Crystal record: Pb2Ca2IBr7 (Cm)

This crystal was modelled from SrCaI4 (P2/m) by replacing 87.5% of the I by Br in an ordered pattern, then replacing Sr by Pb.

How was it computed?
Our DFT code relaxed the cell in r2SCAN+D3(BJ), with our DFT code's soft PAW datasets, plane waves to 500 eV, Gaussian smearing of 0.02 eV. A copy was also relaxed with the hybrid HSE06+D3(BJ) (our DFT code).

Computing times, on virtual CPUs of a shared Intel Xeon server
Method | k-points | One run
r2SCAN+D3(BJ) (our DFT code) | 4×4×4 | 2.6 min on 2 CPUs
r2SCAN+rVV10 (VASP) | 4×4×4 | not given
mTASK (VASP) | 4×4×4 | not given
DD-r2SCANH (our DFT code) | 2×2×2 | 3.5 min on 1 CPU
HSE06+D3(BJ) (our DFT code) | 2×2×2 | 1.8 min on 1 CPU
One run is the wall time to compute the 12-atom cell from scratch, at fixed geometry with those k-points, plus any analysis of its bands, orbitals and charges, which differs between methods. One run of DD-r2SCANH (our DFT code) leaves out the run for its permittivity. Semilocal runs correct the energies, forces and stresses of HSE06+D3(BJ) (our DFT code) for a coarse k-mesh, and a single run's time leaves them out.

Spin-orbit coupling is left out of the properties listed below, though the crystal holds I and Pb. The formation energy's elemental references include the Br2 molecule and the I2 molecule. HSE06+D3(BJ) (our DFT code): In tests on layered crystals, this functional made a layer's own lattice about 1% too small, and put the layers about 3% too close. The HSE06+D3(BJ) k-mesh is coarse, which can put its gap about 0.05 eV off.

Where are the atoms?
The crystal is monoclinic (Cm). Its primitive cell in POSCAR format:
Pb2Ca2IBr7
1.0
4.3367 0.0183 -6.4476
4.3367 -0.0183 6.4476
-4.3367 -7.5871 -0.0052
Ca Pb Br I
2 2 7 1
Direct
0.0008 0.0103 0.503
0.4927 0.5022 0.503
0.0006 0.9994 0
0.4999 0.4996 0.9995
0.7054 0.9505 0.6559
0.2022 0.4538 0.656
0.2926 0.0546 0.3472
0.7127 0.9645 0.18
0.2156 0.4673 0.18
0.7839 0.5334 0.8172
0.2838 0.0334 0.8172
0.8098 0.5311 0.3409

What is known of its stability?
At 0 K, r2SCAN+D3(BJ) finds no imaginary vibration at the zone centre.

What does the calculation predict?
Property | r2SCAN+D3(BJ) | HSE06+D3(BJ)
Band gap (eV) | 3.40 | 3.74
Formation energy (eV/atom) | −1.821 | −1.767
Volume per atom (Å³) | 35.36 | 33.73
Bulk modulus (GPa) | n/a | 17

In r2SCAN+D3(BJ) the gap is indirect; the valence edge is mainly Br p and I p; the conduction edge is mainly Pb p. The hybrid DD-r2SCANH in our DFT code disagrees on the band gap, giving 4.84 eV. mTASK in the program VASP disagrees on the band gap, giving 4.82 eV.